Hf3PdCoCuAl3 (P-6)

Hf3PdCoCuAl3 was built from Hf3RhCoCuAl3 (P-6) by replacing Rh by Pd.

Method
The geometry is from r2SCAN (VASP, 500 eV cutoff) under symmetry constraints. Values from the machine-learned potential PET-OMat-S and BEEF-vdW (VASP) follow a separate relaxation.

Computing times, on virtual CPUs of a shared Intel Xeon server
Method | k-points | One run
r2SCAN (VASP) | 5×5×9 | not given
r2SCAN (GPAW) | 5×5×9 | 11 min on 8 CPUs
BEEF-vdW (VASP) | 5×5×9 | not given
LAK (VASP) | 5×5×9 | not given
PET-OMat-S | n/a | under 1 s on 1 CPU
One run is the wall time to compute the 9-atom cell from scratch, at fixed geometry with those k-points, plus any analysis of its bands, orbitals and charges, which differs between methods.

The properties listed below are for a state with no moment on Co. BEEF-vdW is a GGA with nonlocal correlation for dispersion forces, fitted with surface chemistry in mind. The density of states is a broadened average over interpolated bands, and can be 20% or more from the value at the Fermi level itself.

Structure
Hexagonal, P-6 (No. 174), with a = 7.051 Å, c = 3.365 Å
Al 3k (0.0755, 0.4136, 1/2)
Co 1b (0, 0, 1/2)
Cu 1c (1/3, 2/3, 0)
Pd 1f (2/3, 1/3, 1/2)
Hf 3j (0.3104, 0.2518, 0)

Properties
Method | Formation energy (eV/atom) | Volume per atom (Å³) | Bulk modulus (GPa) | Density of states at E_F (states/eV per atom)
r2SCAN | −0.603 | 16.10 | n/a | 0.34
PET-OMat-S | −0.580 | 16.40 | 133 | n/a
BEEF-vdW | −0.556 | 16.53 | n/a | 0.41

It has no band gap in r2SCAN, and the states at the Fermi level are mainly Hf d and Co d.

Stability
At 0 K, PET-OMat-S finds a vibration that is very soft or unstable.